Relaxed structures: Na2PdO3

One point defect at a time was put into Na2PdO3: Pd vacancy; Li interstitial. The perfect cell has 36 atoms. Its lattice was held, and the atoms relaxed.

Na2PdO3 (C2/m), relaxed in r2SCAN:
{"group": "C2/m", "cell": {"a": 5.374, "b": 9.308, "c": 5.59, "beta": 108.99}, "sites": [["Na", "2a", 0, 0, 0], ["Na", "2d", 0, 0.5, 0.5], ["Na", "4g", 0, 0.3411, 0], ["O", "4i", 0.2088, 0, 0.7098], ["O", "8j", 0.2478, 0.1817, 0.2905], ["Pd", "4h", 0, 0.167, 0.5]]}

Na2PdO3 (C2/m), relaxed in r2SCAN+D3(BJ)-ATM:
{"group": "C2/m", "cell": {"a": 5.358, "b": 9.28, "c": 5.564, "beta": 109.0}, "sites": [["Na", "2a", 0, 0, 0], ["Na", "2d", 0, 0.5, 0.5], ["Na", "4g", 0, 0.3414, 0], ["O", "4i", 0.2095, 0, 0.7105], ["O", "8j", 0.2477, 0.1815, 0.2895], ["Pd", "4h", 0, 0.167, 0.5]]}

A neutral Pd vacancy in Na2PdO3 (C2/m), 36-atom cell, spin-polarized, relaxed in r2SCAN:
35
Lattice="0.8732 -4.6538 5.2849 0.8732 4.6538 5.2849 -7.1877 0 5.2925" pbc="T T T"
O -1.711 0.044 1.516
O -0.196 0.008 3.724
O 0.072 2.917 3.735
O -0.17 -2.849 3.793
Na -1.814 -0.01 5.287
Na -4.527 1.422 5.257
Na -4.601 -1.553 5.427
O -3.457 -2.849 6.782
O -0.964 -1.653 6.834
O -6.387 1.622 6.81
O -1.046 1.707 6.823
O -3.7 2.917 6.84
O -3.432 0.008 6.851
Pd -0.032 -3.1 7.904
Na -5.408 -0.101 7.934
Na 0.069 0.049 7.897
Pd -5.408 3.045 7.934
Pd -0.104 3.136 7.908
Na -2.824 -4.605 7.962
Pd -2.651 -1.518 7.952
Pd -2.722 1.554 7.956
O -1.709 -2.947 9.037
O -1.791 3.001 9.026
O -4.176 -1.536 9.144
O -1.916 0.044 9.059
O -4.428 1.622 9.058
O -4.67 4.369 9.147
Na -6.214 -1.553 10.441
Na 1.637 0.112 10.425
Na -0.941 -1.468 10.572
Na -6.288 1.422 10.611
Na -0.941 1.55 10.572
Na -3.518 0.112 10.72
O -5.272 -0.285 12.005
O -5.766 3.118 12.008

A neutral Pd vacancy in Na2PdO3 (C2/m), 36-atom cell, spin-polarized, relaxed in PBEsol:
35
Lattice="0.8726 -4.657 5.2901 0.8726 4.657 5.2901 -7.1935 0 5.2994" pbc="T T T"
O -1.722 0.052 1.543
O -0.211 0.004 3.713
O 0.088 2.898 3.726
O -0.187 -2.82 3.802
Na -4.546 1.416 5.242
Na -1.816 -3.083 5.293
Na -1.816 -0.041 5.293
Na -4.663 -1.572 5.458
O -3.445 -2.82 6.785
O -6.395 1.624 6.844
O -1.058 1.723 6.841
O -0.951 -1.655 6.867
O -3.421 0.004 6.873
O -3.72 2.898 6.86
Pd -0.034 -3.103 7.912
Na -5.413 -0.147 7.943
Na 0.093 0.064 7.909
Pd -5.413 3.045 7.943
Pd -0.093 3.135 7.91
Na -2.853 -4.593 7.968
Pd -2.666 -1.522 7.966
Pd -2.726 1.554 7.965
O -1.701 -2.934 9.036
O -1.91 0.052 9.043
O -4.43 1.624 9.042
O -1.809 3.002 9.01
O -4.139 -1.519 9.187
O -4.691 4.358 9.155
Na -6.163 -1.572 10.427
Na 1.635 0.115 10.453
Na -0.943 -1.457 10.583
Na -6.279 1.416 10.643
Na -3.522 0.115 10.713
O -5.262 -0.299 12.021
O -5.814 3.138 11.989

A neutral Pd vacancy in Na2PdO3 (C2/m), 36-atom cell, spin-polarized, relaxed in r2SCAN+D3(BJ)-ATM:
35
Lattice="0.8716 -4.6399 5.2597 0.8716 4.6399 5.2597 -7.1655 0 5.2658" pbc="T T T"
O -1.706 0.044 1.505
O -0.19 0.007 3.711
O 0.071 2.913 3.724
O -0.162 -2.846 3.773
Na -4.516 1.413 5.229
Na -1.807 -0.008 5.262
Na -4.585 -1.547 5.398
O -3.453 -2.846 6.751
O -0.961 -1.647 6.797
O -3.424 0.007 6.812
O -6.366 1.617 6.773
O -1.038 1.699 6.783
O -3.686 2.913 6.799
Na -2.812 -4.593 7.925
Pd -0.03 -3.09 7.868
Pd -2.645 -1.515 7.915
Na -5.39 -0.098 7.895
Na 0.069 0.046 7.858
Pd -2.713 1.55 7.915
Pd -5.39 3.044 7.895
Pd -0.098 3.125 7.869
O -1.705 -2.941 9
O -1.909 0.044 9.018
O -4.415 1.617 9.016
O -1.782 2.993 8.986
O -4.172 -1.535 9.102
O -4.653 4.363 9.105
Na -6.196 -1.547 10.391
Na 1.636 0.115 10.376
Na -0.936 -1.461 10.521
Na -0.936 1.541 10.521
Na -6.264 1.413 10.56
Na -3.507 0.115 10.667
O -5.256 -0.277 11.943
O -5.737 3.105 11.947

A neutral Li interstitial in Na2PdO3 (C2/m), 36-atom cell, spin-polarized, relaxed in r2SCAN:
37
Lattice="0.8732 -4.6538 5.2849 0.8732 4.6538 5.2849 -7.1877 0 5.2925" pbc="T T T"
O -1.625 -0.011 1.554
Pd -0.905 -1.554 2.664
Pd -0.874 1.54 2.658
O 0.089 -2.969 3.751
O -0.139 -0.019 3.77
O 0.091 2.957 3.758
Na -4.452 1.473 5.221
Na -1.495 -3.168 5.312
Na -1.803 -0.008 5.283
Na 0.865 1.461 5.297
Na -4.727 -1.214 5.446
O -0.935 -1.688 6.834
O -3.431 0.03 6.812
O -6.35 1.66 6.824
O -0.994 1.716 6.805
O -3.712 2.954 6.768
Pd -2.683 -1.584 7.902
Pd -2.705 1.584 7.875
Pd -5.406 3.092 7.92
Na -5.369 0.009 7.975
Na -0.082 0.005 7.964
O -1.709 -2.998 9.036
O -4.448 -1.763 8.965
O -4.373 1.728 9.072
O -1.777 2.979 9.072
O -1.97 0.234 9.198
Li -2.772 1.662 10.129
Na -0.951 -1.455 10.539
Na 1.733 -0.005 10.546
Na -6.313 -1.502 10.58
Na -3.737 -0.319 10.554
O -2.986 1.576 11.905
O -5.343 -0.058 12.098
O -5.554 2.975 12.114
Na -1.87 0.026 13.152
Pd -4.567 1.522 13.156
O -3.808 0.008 14.28

A neutral Li interstitial in Na2PdO3 (C2/m), 36-atom cell, spin-polarized, relaxed in r2SCAN+D3(BJ)-ATM:
37
Lattice="0.8716 -4.6399 5.2597 0.8716 4.6399 5.2597 -7.1655 0 5.2658" pbc="T T T"
O -1.623 -0.012 1.543
Pd -0.872 1.536 2.645
Pd -0.902 -1.549 2.651
O 0.088 -2.963 3.738
O 0.09 2.951 3.745
O -0.135 -0.019 3.756
Na -4.439 1.466 5.196
Na -1.493 -3.16 5.287
Na -1.795 -0.008 5.258
Na 0.864 1.454 5.27
Na -4.708 -1.211 5.414
O -3.697 2.949 6.73
O -0.929 -1.679 6.796
O -3.424 0.029 6.774
O -6.329 1.653 6.784
O -0.988 1.708 6.766
Pd -2.696 1.578 7.835
Pd -2.674 -1.579 7.865
Na -5.353 0.008 7.934
Na -0.08 0.005 7.926
Pd -5.388 3.083 7.88
O -4.436 -1.754 8.927
O -1.703 -2.992 8.999
O -4.361 1.72 9.032
O -1.772 2.972 9.034
O -1.96 0.23 9.155
Li -2.761 1.655 10.081
Na -6.291 -1.496 10.527
Na -0.947 -1.448 10.489
Na -3.725 -0.313 10.501
Na 1.731 -0.004 10.496
O -2.97 1.569 11.848
O -5.327 -0.057 12.035
O -5.534 2.969 12.05
Na -1.861 0.026 13.09
Pd -4.55 1.518 13.093
O -3.792 0.008 14.215
